Relaxed structures: ZrTiSe4

Biaxial strain was applied to ZrTiSe4 in the (100) plane. Positive strain is tensile. The atoms and the rest of the lattice relaxed, so that the only stress is the imposed one.

ZrTiSe4 (P2/m), -2.4% biaxial strain in the (100) plane, relaxed in r2SCAN+D3(BJ) (VASP):
{"group": "P2/m", "cell": {"a": 6.161, "b": 3.582, "c": 6.208, "beta": 90.04}, "sites": [["Se", "2m", 0.2609, 0, 0.3215], ["Se", "2n", 0.2519, 0.5, 0.8454], ["Ti", "1a", 0, 0, 0], ["Zr", "1f", 0, 0.5, 0.5]]}

ZrTiSe4 (P2/m), -2.4% biaxial strain in the (100) plane, relaxed in PBE+D3(BJ) (VASP):
{"group": "P2/m", "cell": {"a": 5.994, "b": 3.526, "c": 6.115, "beta": 90.06}, "sites": [["Se", "2m", 0.2745, 0, 0.3215], ["Se", "2n", 0.2646, 0.5, 0.8453], ["Ti", "1a", 0, 0, 0], ["Zr", "1f", 0, 0.5, 0.5]]}

ZrTiSe4 (P2/m), -1.2% biaxial strain in the (100) plane, relaxed in r2SCAN+D3(BJ) (VASP):
{"group": "P2/m", "cell": {"a": 6.122, "b": 3.627, "c": 6.284, "beta": 90.04}, "sites": [["Se", "2m", 0.2593, 0, 0.3214], ["Se", "2n", 0.2505, 0.5, 0.8454], ["Ti", "1a", 0, 0, 0], ["Zr", "1f", 0, 0.5, 0.5]]}

ZrTiSe4 (P2/m), -1.2% biaxial strain in the (100) plane, relaxed in PBE+D3(BJ) (VASP):
{"group": "P2/m", "cell": {"a": 5.961, "b": 3.57, "c": 6.19, "beta": 90.08}, "sites": [["Se", "2m", 0.2726, 0, 0.3215], ["Se", "2n", 0.263, 0.5, 0.8455], ["Ti", "1a", 0, 0, 0], ["Zr", "1f", 0, 0.5, 0.5]]}

ZrTiSe4 (P2/m), +1.2% biaxial strain in the (100) plane, relaxed in r2SCAN+D3(BJ) (VASP):
{"group": "P2/m", "cell": {"a": 6.043, "b": 3.715, "c": 6.437, "beta": 90.06}, "sites": [["Se", "2m", 0.256, 0, 0.3214], ["Se", "2n", 0.2478, 0.5, 0.8455], ["Ti", "1a", 0, 0, 0], ["Zr", "1f", 0, 0.5, 0.5]]}

ZrTiSe4 (P2/m), +1.2% biaxial strain in the (100) plane, relaxed in PBE+D3(BJ) (VASP):
{"group": "P2/m", "cell": {"a": 5.888, "b": 3.657, "c": 6.34, "beta": 90.1}, "sites": [["Se", "2m", 0.269, 0, 0.3214], ["Se", "2n", 0.26, 0.5, 0.8457], ["Ti", "1a", 0, 0, 0], ["Zr", "1f", 0, 0.5, 0.5]]}

ZrTiSe4 (P2/m), +2.4% biaxial strain in the (100) plane, relaxed in r2SCAN+D3(BJ) (VASP):
{"group": "P2/m", "cell": {"a": 6.005, "b": 3.759, "c": 6.513, "beta": 90.07}, "sites": [["Se", "2m", 0.2543, 0, 0.3214], ["Se", "2n", 0.2463, 0.5, 0.8455], ["Ti", "1a", 0, 0, 0], ["Zr", "1f", 0, 0.5, 0.5]]}

ZrTiSe4 (P2/m), +2.4% biaxial strain in the (100) plane, relaxed in PBE+D3(BJ) (VASP):
{"group": "P2/m", "cell": {"a": 5.855, "b": 3.7, "c": 6.415, "beta": 90.11}, "sites": [["Se", "2m", 0.2671, 0, 0.3214], ["Se", "2n", 0.2583, 0.5, 0.8458], ["Ti", "1a", 0, 0, 0], ["Zr", "1f", 0, 0.5, 0.5]]}

ZrTiSe4 (P2/m), +2.4% biaxial strain in the (100) plane, other dimensions held, relaxed in r2SCAN+D3(BJ) (VASP):
{"group": "P2/m", "cell": {"a": 6.082, "b": 3.759, "c": 6.513, "beta": 90.04}, "sites": [["Se", "2m", 0.2515, 0, 0.3213], ["Se", "2n", 0.2437, 0.5, 0.8454], ["Ti", "1a", 0, 0, 0], ["Zr", "1f", 0, 0.5, 0.5]]}

ZrTiSe4 (P2/m), +2.4% biaxial strain in the (100) plane, other dimensions held, relaxed in PBE+D3(BJ) (VASP):
{"group": "P2/m", "cell": {"a": 5.924, "b": 3.7, "c": 6.415, "beta": 90.09}, "sites": [["Se", "2m", 0.2646, 0, 0.3214], ["Se", "2n", 0.2559, 0.5, 0.8456], ["Ti", "1a", 0, 0, 0], ["Zr", "1f", 0, 0.5, 0.5]]}
